Relaxed structures: CdSnS2

In CdSnS2, one Sn atom in 8 was replaced by Ga or In. All runs used one cell of 32 atoms, in which the atoms and the lattice relaxed.

CdSnS2 (P4/mmm), relaxed in vdW-DF-C09 (SIESTA):
{"group": "P4/mmm", "cell": {"a": 3.97, "c": 5.601}, "sites": [["Cd", "1a", 0, 0, 0], ["S", "1b", 0, 0, 0.5], ["S", "1c", 0.5, 0.5, 0], ["Sn", "1d", 0.5, 0.5, 0.5]]}

Ga substituting for Sn in CdSnS2 (P4/mmm), 1 in 8, relaxed in r2SCAN+rVV10 (our DFT code):
{"group": "I4/mmm", "cell": {"a": 11.14, "c": 11.102}, "sites": [["Cd", "16n", 0, 0.2481, 0.2486], ["Ga", "2a", 0, 0, 0], ["S", "4d", 0, 0.5, 0.25], ["S", "4e", 0, 0, 0.2441], ["S", "8f", 0.25, 0.25, 0.25], ["S", "8i", 0, 0.2439, 0], ["S", "8j", 0, 0.2502, 0.5], ["Sn", "2b", 0, 0, 0.5], ["Sn", "4c", 0, 0.5, 0], ["Sn", "8h", 0.2484, 0.2484, 0]]}

Ga substituting for Sn in CdSnS2 (P4/mmm), 1 in 8, relaxed in rVV10 (our DFT code):
{"group": "I4/mmm", "cell": {"a": 11.368, "c": 11.321}, "sites": [["Cd", "16n", 0, 0.2482, 0.2486], ["Ga", "2a", 0, 0, 0], ["S", "4d", 0, 0.5, 0.25], ["S", "4e", 0, 0, 0.2456], ["S", "8f", 0.25, 0.25, 0.25], ["S", "8i", 0, 0.2457, 0], ["S", "8j", 0, 0.2501, 0.5], ["Sn", "2b", 0, 0, 0.5], ["Sn", "4c", 0, 0.5, 0], ["Sn", "8h", 0.2484, 0.2484, 0]]}

Ga substituting for Sn in CdSnS2 (P4/mmm), 1 in 8, relaxed in vdW-DF-C09 (SIESTA):
{"group": "I4/mmm", "cell": {"a": 11.166, "c": 11.13}, "sites": [["Cd", "16n", 0, 0.2484, 0.2488], ["Ga", "2a", 0, 0, 0], ["S", "4d", 0, 0.5, 0.25], ["S", "4e", 0, 0, 0.2435], ["S", "8f", 0.25, 0.25, 0.25], ["S", "8i", 0, 0.2435, 0], ["S", "8j", 0, 0.2502, 0.5], ["Sn", "2b", 0, 0, 0.5], ["Sn", "4c", 0, 0.5, 0], ["Sn", "8h", 0.2486, 0.2486, 0]]}

In substituting for Sn in CdSnS2 (P4/mmm), 1 in 8, relaxed in r2SCAN+rVV10 (our DFT code):
{"group": "I4/mmm", "cell": {"a": 11.187, "c": 11.154}, "sites": [["Cd", "16n", 0, 0.2499, 0.2497], ["In", "2a", 0, 0, 0], ["S", "4d", 0, 0.5, 0.25], ["S", "4e", 0, 0, 0.245], ["S", "8f", 0.25, 0.25, 0.25], ["S", "8i", 0, 0.2453, 0], ["S", "8j", 0, 0.2502, 0.5], ["Sn", "2b", 0, 0, 0.5], ["Sn", "4c", 0, 0.5, 0], ["Sn", "8h", 0.2499, 0.2499, 0]]}

In substituting for Sn in CdSnS2 (P4/mmm), 1 in 8, relaxed in rVV10 (our DFT code):
{"group": "I4/mmm", "cell": {"a": 11.407, "c": 11.38}, "sites": [["Cd", "16n", 0, 0.25, 0.2497], ["In", "2a", 0, 0, 0], ["S", "4d", 0, 0.5, 0.25], ["S", "4e", 0, 0, 0.2454], ["S", "8f", 0.25, 0.25, 0.25], ["S", "8i", 0, 0.2459, 0], ["S", "8j", 0, 0.2501, 0.5], ["Sn", "2b", 0, 0, 0.5], ["Sn", "4c", 0, 0.5, 0], ["Sn", "8h", 0.25, 0.25, 0]]}

In substituting for Sn in CdSnS2 (P4/mmm), 1 in 8, relaxed in vdW-DF-C09 (SIESTA):
{"group": "I4/mmm", "cell": {"a": 11.211, "c": 11.183}, "sites": [["Cd", "16n", 0, 0.2499, 0.2498], ["In", "2a", 0, 0, 0], ["S", "4d", 0, 0.5, 0.25], ["S", "4e", 0, 0, 0.2456], ["S", "8f", 0.25, 0.25, 0.25], ["S", "8i", 0, 0.2459, 0], ["S", "8j", 0, 0.2502, 0.5], ["Sn", "2b", 0, 0, 0.5], ["Sn", "4c", 0, 0.5, 0], ["Sn", "8h", 0.2499, 0.2499, 0]]}
